Crystal record: AgAuYTlO4 (P3m1)

AgAuYTlO4 was built from AgAuIn2O4 (P-6m2; itself made from AgAlO2 by substitution) by replacing In by Y, then making a 1 + 1 superlattice of Y and Tl (0001) planes.

How was it computed?
Structure relaxed by PBEsol in our DFT code. Relaxed separately: the machine-learned potential SevenNet-0.

Computing times, on virtual CPUs of a shared Intel Xeon (Granite Rapids) server
Method | k-points | One run
PBEsol (our DFT code) | 13×13×3 | 2.1 min on 1 CPU
r2SCAN (VASP) | 13×13×3 | not given
HSE03 (our DFT code) | 7×7×2 | 2.4 min on 2 CPUs
SevenNet-0 | n/a | under 1 s on 1 CPU
One run is the wall time to compute the 8-atom cell from scratch, at fixed geometry with those k-points, plus any analysis of its bands, orbitals and charges, which differs between methods.

The density of states is a broadened average over interpolated bands, and can be 20% or more from the value at the Fermi level itself. The orbitals' densities at the program's own Fermi level add up to more than the PBEsol density of states. Two such values in three are over 10% too low, and some by half.

Where are the atoms?
The crystal is trigonal (P3m1). Its primitive cell in POSCAR format:
AgAuYTlO4
1.0
3.4824 0 0
-1.7412 3.0158 0
0 0 12.3444
O Ag Tl Y Au
4 1 1 1 1
Direct
0.3333 0.6667 0.1657
0.6667 0.3333 0.6622
0.3333 0.6667 0.8414
0.6667 0.3333 0.3314
0.6667 0.3333 0.4966
0 0 0.7509
0 0 0.2485
0.3333 0.6667 0.0033

What does the calculation predict?
Property | Method and value
Formation energy (eV/atom) | PBEsol gives −1.369, SevenNet-0 gives −1.387
Volume per atom (Å³) | PBEsol gives 16.21, SevenNet-0 gives 17.16
Bulk modulus (GPa) | SevenNet-0 gives 93
Density of states within 0.4 eV of E_F (states/eV per atom) | PBEsol gives 0.10

It has no band gap in PBEsol.

What is known of its stability?
At 0 K, SevenNet-0 finds no imaginary vibration in a supercell of 32 atoms.